Computed properties of Mg2ScWS6 (R3)

This crystal was built from Mg2ScWO6 (P1) by replacing O by S.

How was it computed?
r2SCAN: meta-GGA DFT (our DFT code), gave the structure
HSE06: hybrid DFT (our DFT code), relaxed for itself
PBEsol: plane-wave DFT (our DFT code), relaxed for itself
PET-OMAD-S: machine-learned potential, relaxed for itself

Computing times, on virtual CPUs of a shared AMD EPYC server
Method | k-points | One run
r2SCAN (our DFT code) | 7×7×7 | 1.8 min on 1 CPU
PBEsol (our DFT code) | 7×7×7 | 57 s on 1 CPU
SCAN+rVV10 (VASP) | 7×7×7 | not given
r2SCAN+D3(BJ)-ATM (our DFT code) | 7×7×7 | 62 s on 1 CPU
HISS (our DFT code) | 7×7×7 | 88 s on 8 CPUs
HSE06 (our DFT code) | 7×7×7 | 2 min on 8 CPUs
PET-OMAD-S | n/a | under 1 s on 1 CPU
One run is the wall time to compute the 10-atom cell from scratch, at fixed geometry with those k-points, plus any analysis of its bands, orbitals and charges, which differs between methods.

The formation energy's elemental references include the S8 molecule. HSE06 tends to make a metal's bands too wide and its moments too large, so a GGA is often nearer to measurement. The density of states is a broadened average over interpolated bands, and can be 20% or more from the value at the Fermi level itself. A review of the runs doubts the density of states and band gap from HSE06 (our DFT code) and HISS (our DFT code), as the run may have ended in a false, metastable or unconverged electronic or spin state.

Where are the atoms?
{"space_group": "R3 (No. 146, hexagonal axes)", "abc_angstrom": [6.331, 6.331, 17.078], "angles": [90, 90, 120], "sites": [["S", "9b", 0.026, 0.3274, 0.2688], ["S", "9b", 0.3113, 0.2991, 0.1069], ["Mg", "3a", 0, 0, 0.0011], ["Mg", "3a", 0, 0, 0.5027], ["Sc", "3a", 0, 0, 0.6943], ["W", "3a", 0, 0, 0.1923]]}

What does the calculation predict?
Property | r2SCAN | HSE06 | PBEsol | PET-OMAD-S
Formation energy (eV/atom) | −1.284 | −1.156 | −1.129 | n/a
Volume per atom (Å³) | 19.76 | 19.65 | 19.35 | 19.37
Bulk modulus (GPa) | n/a | n/a | 86 | 82
Density of states within 0.4 eV of E_F (states/eV per atom) | 0.41 | 0.34 | 0.40 | n/a
Shear modulus (GPa) | n/a | n/a | 39 | 37
Debye temperature from elasticity (K) | n/a | n/a | 387 | 376

It has no band gap in r2SCAN, and the states at the Fermi level are mainly W d. It has none in HISS or HSE06 either.

What is known of its stability?
At 0 K, r2SCAN finds no imaginary vibration at the zone centre.